Relaxed structures: Bi3SbS2Te4

Films of Bi3SbS2Te4 with (010) faces were cut to different thicknesses. Each has the bulk's composition, and bare surfaces. Indices refer to the conventional cell of the ordered crystal (Cm). The in-plane lattice was held at the bulk's, and all atoms relaxed.

The (010) surface of Bi3SbS2Te4 (Cm), 4.2 Å film, relaxed in LDA (GPAW):
20
Lattice="7.2527 -0.0002 0 -2.7723 19.2181 0 0 0 15.1153" pbc="T T F"
Te -1.344 15.733 5.46
Bi 3.736 17.77 5.472
Te 3.496 0.012 5.741
Sb 0.634 1.917 5.94
S 5.832 3.295 6.226
Te 2.598 15.755 7.073
S 7.234 0.067 7.411
Bi 3.13 11.431 7.374
Te 0.679 13.055 7.351
Bi 0.034 17.053 7.496
Bi 1.42 7.444 7.62
Bi 4.516 1.822 7.741
S 5.848 9.676 7.705
Te 2.065 3.446 7.764
Te 3.984 6.146 8.043
S 4.446 12.904 8.889
Sb -0.752 11.526 9.175
Te 2.11 9.621 9.375
Bi 5.122 8.161 9.644
Te 0.042 6.124 9.656

The (010) surface of Bi3SbS2Te4 (Cm), 6.3 Å film, relaxed in LDA (GPAW):
30
Lattice="7.2527 -0.0002 0 -2.7723 19.2181 0 0 0 17.2307" pbc="T T F"
Te 4.711 14.559 5.145
Bi 3.433 12.307 6.401
Te 0.76 13.624 6.444
Te 3.299 6.597 6.512
Te 1.537 18.417 6.495
Bi 0.961 8.124 6.626
S 6.326 2.93 6.725
Sb 1.122 1.764 6.769
S 5.701 10.168 6.798
Bi 4.022 16.749 6.875
S 0.455 0.198 8.615
Bi 5.064 1.514 8.615
Te 2.608 3.469 8.615
Te -0.364 6.418 8.615
Bi 4.629 8.4 8.615
Te 1.965 10.112 8.615
Sb -0.626 11.656 8.615
S 4.391 13.343 8.615
Te 2.103 15.125 8.615
Bi -0.016 17.164 8.615
S 5.701 10.168 10.432
Bi 4.022 16.749 10.356
Sb 1.122 1.764 10.462
S 6.326 2.93 10.506
Bi 0.961 8.124 10.605
Te 3.299 6.597 10.719
Te 1.537 18.417 10.736
Bi 3.433 12.307 10.83
Te 0.76 13.624 10.787
Te 4.711 14.559 12.086

The (010) surface of Bi3SbS2Te4 (Cm), 8.5 Å film, relaxed in LDA (GPAW):
40
Lattice="7.2527 -0.0002 0 -2.7723 19.2181 0 0 0 19.346" pbc="T T F"
Te 3.644 6.449 6.301
Te -1.406 15.585 6.351
Te 0.793 13.072 6.536
Te 0.86 19.193 6.462
Bi 1.089 7.773 6.579
S 6.116 3.216 6.683
Bi 3.317 11.555 6.7
Bi 3.58 17.491 6.748
Sb 0.884 1.813 6.775
S -1.396 9.79 6.841
Bi 4.736 1.907 8.377
Te 2.303 3.62 8.384
Sb -0.543 11.498 8.443
Bi -0.195 17.153 8.392
S 0.071 0.061 8.458
Te -0.103 5.973 8.491
Bi 4.83 7.887 8.47
S 4.533 12.881 8.499
Te 2.108 9.652 8.563
Te 2.33 15.611 8.555
Te 3.495 0.043 10.783
S 5.919 3.272 10.847
Te 3.716 6.002 10.791
Sb 0.843 1.889 10.903
S -1.315 9.67 10.888
Te -1.489 15.582 10.855
Bi 3.443 17.496 10.876
Bi 1.191 7.544 10.954
Bi 3.35 11.516 10.969
Te 0.917 13.229 10.962
S -0.01 0.181 12.505
Bi 4.703 1.946 12.646
Bi 4.966 7.882 12.599
Sb -0.502 11.422 12.571
S 4.73 12.825 12.663
Te 2.179 3.463 12.81
Bi -0.297 17.382 12.767
Te 2.246 9.584 12.884
Te -0.019 5.976 12.995
Te 2.258 16.058 13.045
